Relaxed structures: BaTiSe2H2

In BaTiSe2H2, one Se atom in 8 (6-fold site) was replaced by P, Cl or Bi. All runs used one cell of 24 atoms, in which the atoms and the lattice relaxed.

P substituting for Se (6-fold site) in BaTiSe2H2 (Pmm2), 1 in 8, spin-polarized, relaxed in PBE (VASP):
{"group": "Fmm2", "cell": {"a": 7.753, "b": 14.696, "c": 14.429}, "sites": [["Ba", "16e", 0.2485, 0.1234, 0.4988], ["H", "8b", 0.25, 0.25, 0.3712], ["H", "8d", 0.2466, 0, 0.8708], ["H", "16e", 0.2456, 0.1233, 0.6913], ["P", "4a", 0, 0, 0.6305], ["Se", "4a", 0, 0, 0.1194], ["Se", "8c", 0, 0.1265, 0.3189], ["Se", "8c", 0, 0.1274, 0.8209], ["Se", "8c", 0, 0.2488, 0.6186], ["Ti", "8b", 0.25, 0.25, 0.2479], ["Ti", "8d", 0.2473, 0, 0.7465]]}

Cl substituting for Se (6-fold site) in BaTiSe2H2 (Pmm2), 1 in 8, spin-polarized, relaxed in PBE (VASP):
{"group": "Fmm2", "cell": {"a": 7.837, "b": 14.844, "c": 14.324}, "sites": [["Ba", "16e", 0.2487, 0.1251, 0.5013], ["Cl", "4a", 0, 0, 0.894], ["H", "8b", 0.25, 0.25, 0.1286], ["H", "8d", 0.2327, 0, 0.124], ["H", "16e", 0.2487, 0.1222, 0.3066], ["Se", "4a", 0, 0, 0.3818], ["Se", "8c", 0, 0.117, 0.6815], ["Se", "8c", 0, 0.1272, 0.1792], ["Se", "8c", 0, 0.2493, 0.882], ["Ti", "8b", 0.25, 0.25, 0.2537], ["Ti", "8d", 0.2404, 0, 0.2473]]}

Bi substituting for Se (6-fold site) in BaTiSe2H2 (Pmm2), 1 in 8, spin-polarized, relaxed in PBE (VASP):
{"group": "Fmm2", "cell": {"a": 7.972, "b": 14.621, "c": 14.665}, "sites": [["Ba", "16e", 0.2421, 0.1273, 0.0067], ["Bi", "4a", 0, 0, 0.3719], ["H", "8b", 0.25, 0.25, 0.132], ["H", "8d", 0.2368, 0, 0.6252], ["H", "16e", 0.2432, 0.124, 0.8055], ["Se", "4a", 0, 0, 0.8824], ["Se", "8c", 0, 0.1241, 0.1805], ["Se", "8c", 0, 0.1291, 0.6795], ["Se", "8c", 0, 0.2412, 0.3807], ["Ti", "8b", 0.25, 0.25, 0.2529], ["Ti", "8d", 0.2283, 0, 0.7477]]}
